Crystal record: CoNi2Sn6 (P-3m1)

This crystal was derived from CoNi2Si6 (P-3m1; itself made from NiSi2 by substitution) by replacing Si by Sn.

How was it computed?
The geometry is from PBE (VASP, 500 eV cutoff) under symmetry constraints. Values from the machine-learned potential SevenNet-0 follow a separate relaxation.

Computing times, on virtual CPUs of a shared server
Method | k-points | One run
PBE (VASP) | 9×9×3 | 2.7 min on 2 CPUs
TPSS (VASP) | 9×9×3 | 12 min on 1 CPU
SevenNet-0 | n/a | under 1 s on 1 CPU
One run is the wall time to compute the 9-atom cell from scratch, at fixed geometry with those k-points, plus any analysis of its bands, orbitals and charges, which differs between methods.

The density of states is a broadened average over interpolated bands, and can be 20% or more from the value at the Fermi level itself. The properties listed below are for a state with no moment on Co or Ni.

What does the calculation predict?
Property | PBE | SevenNet-0
Formation energy (eV/atom) | −0.143 | −0.163
Volume per atom (Å³) | 20.54 | 20.60
Bulk modulus (GPa) | n/a | 84
Density of states at E_F (states/eV per atom) | 0.46 | n/a

It has no band gap in PBE, and the states at the Fermi level are mainly Ni d, Co d and Sn p.

What is known of its stability?
At 0 K, SevenNet-0 finds no imaginary vibration in a supercell of 36 atoms.

Where are the atoms?
The crystal is trigonal (P-3m1). Its primitive cell in extended XYZ format, in Å:
9
Lattice="4.4494 0 0 -2.2247 3.8533 0 0 0 10.7809" pbc="T T T"
Sn 0 0 8.052
Sn 0 2.569 6.247
Sn 2.225 1.284 4.534
Sn 0 0 2.729
Sn 0 2.569 0.916
Sn 2.225 1.284 9.865
Co 0 0 5.39
Ni 0 2.569 8.981
Ni 2.225 1.284 1.8